Relaxed structures: Ag3Cu3AlSn

In Ag3Cu3AlSn, one Cu atom in 12 (site 1 of 3) was replaced by Zn or Pd. All runs used one cell of 32 atoms, in which the atoms and the lattice relaxed.

Ag3Cu3AlSn (Pm), relaxed in PBE:
{"group": "Pm", "cell": {"a": 4.856, "b": 4.452, "c": 5.948, "beta": 90.3}, "sites": [["Ag", "1a", 0.1786, 0, 0.7454], ["Ag", "1b", 0.3326, 0.5, 0.4864], ["Ag", "1b", 0.8144, 0.5, 0.7451], ["Al", "1a", 0.6849, 0, 0.4697], ["Cu", "1a", 0.1413, 0, 0.2495], ["Cu", "1a", 0.6795, 0, 0.0318], ["Cu", "1b", 0.8366, 0.5, 0.2536], ["Sn", "1b", 0.3321, 0.5, 0.0186]]}

Ag3Cu3AlSn (Pm), relaxed in r2SCAN:
{"group": "Pm", "cell": {"a": 4.778, "b": 4.402, "c": 5.912, "beta": 90.26}, "sites": [["Ag", "1a", 0.3301, 0, 0.4861], ["Ag", "1a", 0.8125, 0, 0.7458], ["Ag", "1b", 0.1809, 0.5, 0.7459], ["Al", "1b", 0.6888, 0.5, 0.4686], ["Cu", "1a", 0.8357, 0, 0.2516], ["Cu", "1b", 0.1444, 0.5, 0.2478], ["Cu", "1b", 0.6771, 0.5, 0.034], ["Sn", "1a", 0.3306, 0, 0.0202]]}

Zn substituting for Cu (site 1 of 3) in Ag3Cu3AlSn (Pm), 1 in 12, relaxed in PBE:
32
Lattice="4.8372 4.4493 6.0135 -4.8372 4.4493 -6.0135 -4.8436 -4.4493 6.0187" pbc="T T T"
Ag -3.231 4.502 -3.12
Ag -3.886 2.225 -1.61
Sn -8.097 -0.021 0.112
Sn -3.258 0.005 0.124
Zn -6.183 2.225 0.109
Sn -3.258 4.444 0.124
Cu -1.591 2.225 0.228
Cu -1.543 6.674 0.18
Cu -5.641 0.002 1.548
Cu -0.811 -0.001 1.525
Cu 0.647 2.225 1.479
Cu -0.811 4.45 1.525
Cu 0.685 6.674 1.515
Cu -4.1 2.225 1.601
Al -1.533 2.225 2.84
Al -1.538 6.674 2.789
Ag -3.25 -0.022 2.935
Al -6.336 2.225 2.916
Ag 1.607 4.396 2.894
Ag -3.25 4.472 2.935
Ag -0.901 -0.007 4.445
Ag -0.901 4.457 4.445
Ag -3.994 -2.225 4.516
Ag -5.77 -0.019 4.494
Ag -3.985 2.225 4.489
Ag 0.845 2.225 4.513
Sn -3.26 0.021 6.125
Cu -1.552 2.225 6.211
Cu 0.676 2.225 7.523
Cu -0.804 -0.002 7.562
Al -1.54 2.225 8.82
Ag -0.933 0.019 10.508

Pd substituting for Cu (site 1 of 3) in Ag3Cu3AlSn (Pm), 1 in 12, relaxed in PBE:
32
Lattice="4.8924 4.4662 5.9009 -4.8924 4.4662 -5.9009 -4.9034 -4.4662 5.9099" pbc="T T T"
Ag -3.257 4.409 -3.048
Ag -4.033 2.233 -1.445
Pd -6.572 2.233 0.009
Sn -8.188 -0.002 0.086
Sn -3.263 0.005 0.142
Cu -1.594 2.233 0.145
Sn -3.263 4.461 0.142
Cu -1.626 6.699 0.371
Cu 0.682 6.699 1.443
Cu -5.679 -0.027 1.518
Cu -0.794 0.001 1.502
Cu -4.185 2.233 1.503
Cu 0.663 2.233 1.497
Cu -0.794 4.466 1.502
Al -6.506 2.233 2.596
Al -1.573 2.233 2.718
Ag -3.238 -0.094 2.915
Ag 1.636 4.523 2.853
Ag -3.238 4.56 2.915
Al -1.45 6.699 2.947
Ag -3.906 2.233 4.333
Ag -4.248 -2.233 4.433
Ag -5.829 0.147 4.394
Ag -0.855 0.142 4.398
Ag 1.076 2.233 4.37
Ag -0.855 4.324 4.398
Sn -3.296 0.002 5.987
Cu -1.629 2.233 6.157
Cu 0.639 2.233 7.332
Cu -0.787 0.027 7.419
Al -1.554 2.233 8.733
Ag -0.936 -0.147 10.295

Pd substituting for Cu (site 1 of 3) in Ag3Cu3AlSn (Pm), 1 in 12, relaxed in r2SCAN:
32
Lattice="4.8231 4.3981 5.8849 -4.8231 4.3981 -5.8849 -4.8414 -4.3981 5.9001" pbc="T T T"
Ag -3.231 4.312 -3.051
Al -6.171 2.199 -2.923
Ag -3.951 2.199 -1.404
Pd -6.488 2.199 -0.04
Sn -8.092 0 0.094
Sn -3.22 0.005 0.172
Cu -1.594 2.199 0.16
Sn -3.22 4.393 0.172
Cu -1.655 6.597 0.451
Cu 0.67 6.597 1.388
Cu -5.606 -0.026 1.514
Cu -0.788 0.003 1.491
Cu -4.123 2.199 1.513
Cu 0.662 2.199 1.494
Cu -0.788 4.395 1.491
Al -6.438 2.199 2.525
Al -1.544 2.199 2.682
Ag 1.592 4.484 2.834
Ag -3.196 -0.149 2.922
Ag -3.196 4.548 2.922
Ag -3.783 2.199 4.283
Ag 1.155 2.199 4.34
Ag -5.771 0.201 4.378
Ag -0.841 0.188 4.405
Ag -0.841 4.21 4.405
Ag -4.244 -2.199 4.471
Sn -3.269 0 5.979
Cu -1.665 2.199 6.194
Cu 0.598 2.199 7.268
Cu -0.783 0.026 7.399
Al -1.517 2.199 8.722
Ag -0.948 -0.201 10.263
